Relaxed structures: La2O3

Films of La2O3 were cut with (0001), (11-20) or (10-11) faces. Each has the bulk's composition, and bare surfaces. The in-plane lattice was held at the bulk's, and all atoms relaxed.

The (0001) surface of La2O3 (P-3m1), 12.1 Å film, relaxed in PBEsol (VASP):
10
Lattice="3.9046 0 0 -1.9523 3.3815 0 0 0 23.3237" pbc="T T F"
O 0 2.254 6.561
La 1.952 1.127 7.163
O 0 0 8.654
La 0 2.254 10.123
O 1.952 1.127 10.78
O 0 2.254 12.544
La 1.952 1.127 13.201
O 0 0 14.669
La 0 2.254 16.161
O 1.952 1.127 16.762

The (11-20) surface of La2O3 (P-3m1), 9.8 Å film, relaxed in PBEsol (VASP):
25
Lattice="6.0359 0 0 0 6.763 0 0 0 20.8202" pbc="T T F"
O 2.184 1.064 6.445
O 3.852 5.699 6.445
La 4.465 1.14 6.582
La 1.571 5.623 6.582
O 0 3.381 6.912
O 0 0 8.22
La 1.431 2.236 8.377
O 3.85 2.198 8.444
La 4.605 4.527 8.377
O 2.186 4.565 8.444
O 2.071 1.073 10.41
La 4.496 1.164 10.41
O 0 3.381 10.41
La 1.539 5.599 10.41
O 3.965 5.69 10.41
La 1.431 2.236 12.443
O 3.85 2.198 12.376
La 4.605 4.527 12.443
O 2.186 4.565 12.376
O 0 0 12.6
O 0 3.381 13.908
La 4.465 1.14 14.238
La 1.571 5.623 14.238
O 2.184 1.064 14.375
O 3.852 5.699 14.375

The (10-11) surface of La2O3 (P-3m1), 11.8 Å film, relaxed in PBEsol (VASP):
20
Lattice="3.9046 0 0 -1.9523 6.9186 0 0 0 24.3527" pbc="T T F"
La 1.952 0.849 6.562
O 0 5.46 6.872
O 0 0.423 7.439
La 1.952 4.91 8.012
O 1.952 2.482 8.063
La 0 1.526 9.709
O 1.952 5.903 10.004
O 1.952 1.077 10.841
O 0 3.236 11.341
La 0 5.663 11.631
La 1.952 2.599 12.721
O 1.952 5.026 13.012
O 1.952 0.267 13.511
O 0 2.36 14.349
La 1.952 6.737 14.643
La 0 3.353 16.34
O 0 5.78 16.289
O 0 0.921 16.913
O 1.952 2.803 17.481
La 1.952 0.494 17.791
